Magnetic moments of Ba2SbVO6 (I4/mmm)

The starting structure is that of Sr2MnSbO6 (I4mm), with Mn replaced by V, and Sr replaced by Ba.

VASP relaxed the atoms and the lattice in PBE+U, with PBE PAW potentials (O, V_pv, Sb, Ba_sv_GW), a 520 eV cutoff, Gaussian smearing of 0.05 eV, U = 3.25 eV on V d and 4×4×3 k-points along the computed cell's own vectors. r2SCAN was run once at that geometry, with no U, from the same starting spins. The spins are collinear and spin–orbit coupling is left out, so no moment has an orbital part. An atom's moment is the part within a sphere round it, so the atoms' moments needn't add up to the cell's. In a test, such moments on V to Ni lay typically 0.2 to 0.4 μB from measured ordered moments. In a test, a search of spin orders like the one below ended with antiparallel spins for three in four known antiferromagnets, and with parallel ones for seven in eight ferromagnets.

Computing times, on virtual CPUs of a shared Intel Xeon server
Method | k-points | Work | Runs | Total CPU time
PBE+U (VASP) | 4×4×3 | 1 cell of 20 atoms, relaxed | 9 | 2.9 h
r2SCAN (VASP) | 4×4×3 | 1 cell of 20 atoms, fixed geometry | 1 | 37 min
A total includes any relaxation, mostly from another method's geometry, and further runs for band edges, spin states, other properties or references, whose cells and meshes can differ.

The PBE+U formation energy is against the pure elements, each relaxed by the same method but with no U on V. It includes the fitted corrections of Wang et al. (2021) that the Materials Project uses: −0.687 eV for each O and −1.700 eV for each V. In a test on known compounds, such values lay typically 0.05 eV per atom from measured enthalpies, and over 0.18 in one case of ten. It doesn't show whether the crystal is stable against other compounds.

The crystal is tetragonal (I4/mmm). Its 20-atom cell in extended XYZ format, in Å:
20
Lattice="-2.8785 2.8785 4.165 2.8785 -2.8785 4.165 5.757 5.757 0" pbc="T T T"
O 0 0 4.155
O -1.433 1.433 2.152
O 1.445 1.445 6.317
O 1.433 -1.433 2.152
O 0 0 0.15
O 1.433 1.433 2.152
O 2.878 2.878 8.32
O 4.324 1.433 2.152
O 4.324 4.324 2.152
O 1.433 4.324 2.152
O 2.878 2.878 4.315
O 4.312 4.312 6.317
V 0 0 6.317
V 2.878 2.878 2.152
Sb 0 0 2.152
Sb 2.878 2.878 6.317
Ba 0 2.878 4.235
Ba 2.878 0 4.235
Ba 5.757 2.878 4.235
Ba 2.878 5.757 4.235

Spin moments in μB, in the same order of atoms:
PBE+U: 0.01 0.00 0.00 0.00 0.01 0.00 −0.01 0.00 0.00 0.00 −0.01 0.00 1.88 −1.88 0.00 0.00 0.00 0.00 0.00 0.00
r2SCAN: 0.02 0.00 0.00 0.00 0.02 0.00 −0.02 0.00 0.00 0.00 −0.02 0.00 1.84 −1.84 0.00 0.00 0.00 0.00 0.00 0.00

Property | Method and value
Net spin moment of the 20-atom cell | PBE+U gives 0.00 μB, r2SCAN gives 0.00 μB
Formation energy | PBE+U gives −2.706 eV/atom
Volume | PBE+U gives 13.80 Å³ per atom

In PBE+U the state given has antiparallel spins that cancel, and a gap at the computed k-points. Its spins started with sizes of 3 μB on V. The cell was doubled to hold this order. The crystal was first relaxed from a start with parallel spins, and two other patterns of signs were then tried at that geometry. The lower lay 2 meV per atom of V below the first state, so it was relaxed in its turn and is the one given. The first had parallel spins, with a net moment of 4.00 μB for this cell. So small a difference leaves the true order open. The relaxation kept the symmetry of the atoms and their starting spins. Any distortions of under 0.02 Å were then averaged out. The crystal started in the space group I4mm and ended in I4/mmm. That change may belong to this one state at 0 K, and need not be seen in a sample.